Relaxed structures: Rh7Pd

In Rh7Pd, one Pd atom in 4 was replaced by Zn, Ag or In. All runs used one cell of 32 atoms, in which the atoms and the lattice relaxed.

Zn substituting for Pd in Rh7Pd (Fm-3m), 1 in 4, relaxed in r2SCAN (VASP):
{"group": "Pm-3m", "cell": {"a": 7.628}, "sites": [["Pd", "3d", 0, 0, 0.5], ["Rh", "1a", 0, 0, 0], ["Rh", "3c", 0, 0.5, 0.5], ["Rh", "12i", 0, 0.2502, 0.2502], ["Rh", "12j", 0.2518, 0.2518, 0.5], ["Zn", "1b", 0.5, 0.5, 0.5]]}

Zn substituting for Pd in Rh7Pd (Fm-3m), 1 in 4, relaxed in PBEsol (VASP):
{"group": "Pm-3m", "cell": {"a": 7.576}, "sites": [["Pd", "3d", 0, 0, 0.5], ["Rh", "1a", 0, 0, 0], ["Rh", "3c", 0, 0.5, 0.5], ["Rh", "12i", 0, 0.2501, 0.2501], ["Rh", "12j", 0.2512, 0.2512, 0.5], ["Zn", "1b", 0.5, 0.5, 0.5]]}

Ag substituting for Pd in Rh7Pd (Fm-3m), 1 in 4, relaxed in r2SCAN (VASP):
{"group": "Pm-3m", "cell": {"a": 7.647}, "sites": [["Ag", "1b", 0.5, 0.5, 0.5], ["Pd", "3d", 0, 0, 0.5], ["Rh", "1a", 0, 0, 0], ["Rh", "3c", 0, 0.5, 0.5], ["Rh", "12i", 0, 0.2497, 0.2497], ["Rh", "12j", 0.2478, 0.2478, 0.5]]}

Ag substituting for Pd in Rh7Pd (Fm-3m), 1 in 4, relaxed in PBEsol (VASP):
{"group": "Pm-3m", "cell": {"a": 7.592}, "sites": [["Ag", "1b", 0.5, 0.5, 0.5], ["Pd", "3d", 0, 0, 0.5], ["Rh", "1a", 0, 0, 0], ["Rh", "3c", 0, 0.5, 0.5], ["Rh", "12i", 0, 0.2497, 0.2497], ["Rh", "12j", 0.2479, 0.2479, 0.5]]}

In substituting for Pd in Rh7Pd (Fm-3m), 1 in 4, relaxed in r2SCAN (VASP):
{"group": "Pm-3m", "cell": {"a": 7.66}, "sites": [["In", "1b", 0.5, 0.5, 0.5], ["Pd", "3d", 0, 0, 0.5], ["Rh", "1a", 0, 0, 0], ["Rh", "3c", 0, 0.5, 0.5], ["Rh", "12i", 0, 0.2498, 0.2498], ["Rh", "12j", 0.2476, 0.2476, 0.5]]}

In substituting for Pd in Rh7Pd (Fm-3m), 1 in 4, relaxed in PBEsol (VASP):
{"group": "Pm-3m", "cell": {"a": 7.607}, "sites": [["In", "1b", 0.5, 0.5, 0.5], ["Pd", "3d", 0, 0, 0.5], ["Rh", "1a", 0, 0, 0], ["Rh", "3c", 0, 0.5, 0.5], ["Rh", "12i", 0, 0.2497, 0.2497], ["Rh", "12j", 0.2472, 0.2472, 0.5]]}
